Ca3PdGa3Sn2 (P-62m)

Ca3PdGa3Sn2 was built from Mg3PdGa3Ge2 (P-62m) by replacing Ge by Sn, then replacing Mg by Ca.

Method
Structure relaxed by PBEsol in the program GPAW. Relaxed separately: the machine-learned potential PET-MAD-S 1.6 and r2SCAN (VASP).

Computing times, on virtual CPUs of a shared Intel Xeon server
Method | k-points | One run
PBEsol (GPAW) | 5×5×8 | 2.5 min on 2 CPUs
mBEEF (VASP) | 5×5×8 | not given
r2SCAN (VASP) | 5×5×8 | not given
PET-MAD-S 1.6 | n/a | under 1 s on 1 CPU
PBEsol+DMFT (w2dynamics) | 8×6×6 | not given
One run is the wall time to compute the 9-atom cell from scratch, at fixed geometry with those k-points, plus any analysis of its bands, orbitals and charges, which differs between methods. DMFT's k-points and times are for primitive cells, which can have fewer atoms, and one run covers its bands and all the iterations of its loop.

In a related crystal, the density of states at E_F still moved on a denser k-mesh. The density of states is a broadened average over interpolated bands, and can be 20% or more from the value at the Fermi level itself.

Structure
The crystal is hexagonal (P-62m). Its primitive cell in extended XYZ format, in Å:
9
Lattice="7.2053 0 0 -3.6027 6.24 0 0 0 4.4381" pbc="T T T"
Ca 2.931 0 0
Ca 2.137 3.702 0
Ca -1.466 2.538 0
Ga 5.591 0 2.219
Ga 0.807 1.398 2.219
Ga -2.795 4.842 2.219
Sn 0 4.16 2.219
Sn 3.603 2.08 2.219
Pd 0 0 0

Properties
Formation energy (eV/atom): PBEsol gives −0.620, PET-MAD-S 1.6 gives −0.634, r2SCAN gives −0.627
Volume per atom (Å³): PBEsol gives 22.17, PET-MAD-S 1.6 gives 22.81, r2SCAN gives 22.78
Bulk modulus (GPa): PET-MAD-S 1.6 gives 56
Density of states at E_F (states/eV per atom): PBEsol gives 0.34, r2SCAN gives 0.33

It has no band gap in PBEsol. Dynamical mean-field theory (PBEsol+DMFT in w2dynamics; U = 5.1 eV and J = 0.7 eV on Pd d) describes the paramagnet at 600 K. Such results depend on U and J. The paramagnet is a Fermi liquid. It has a mass enhancement of 1.0 and no large unscreened d moment.

Stability
At 0 K, PET-MAD-S 1.6 finds no imaginary vibration in a supercell of 18 atoms.